Relaxed structures: Ni3Sn

Superlattices of Ni3Sn and Ni3Sb were built with (0001) interfaces. Each has n planes of Sn and then n of Sb, and n was varied. Each stands free: its atoms and lattice relaxed, so the two kinds of layer share one in-plane lattice. The two pure crystals are given unstrained, in the same structure.

Ni6SnSb (P-6m2), 1 + 1 superlattice, relaxed in r2SCAN (VASP):
{"group": "P-6m2", "cell": {"a": 5.237, "c": 4.23}, "sites": [["Ni", "3j", 0.3206, 0.1603, 0], ["Ni", "3k", 0.1618, 0.3236, 0.5], ["Sb", "1c", "1/3", "2/3", 0], ["Sn", "1f", "2/3", "1/3", 0.5]]}

Ni6SnSb (P-6m2), 1 + 1 superlattice, relaxed in PBEsol (VASP):
{"group": "P-6m2", "cell": {"a": 5.22, "c": 4.21}, "sites": [["Ni", "3j", 0.1616, 0.3233, 0], ["Ni", "3k", 0.3207, 0.1603, 0.5], ["Sb", "1d", "1/3", "2/3", 0.5], ["Sn", "1e", "2/3", "1/3", 0]]}

Ni6SnSb (P-3m1), 2 + 2 superlattice, relaxed in PBEsol (VASP):
{"group": "P-3m1", "cell": {"a": 5.222, "c": 8.416}, "sites": [["Ni", "6i", 0.1602, 0.3205, 0.874], ["Ni", "6i", 0.1617, 0.3235, 0.3759], ["Sb", "2d", "1/3", "2/3", 0.6272], ["Sn", "2d", "1/3", "2/3", 0.123]]}

Ni3Sb (P63/mmc), relaxed in r2SCAN (VASP):
{"group": "P6_3/mmc", "cell": {"a": 5.236, "c": 4.237}, "sites": [["Ni", "6h", 0.1623, 0.3246, 0.25], ["Sb", "2d", "1/3", "2/3", 0.75]]}
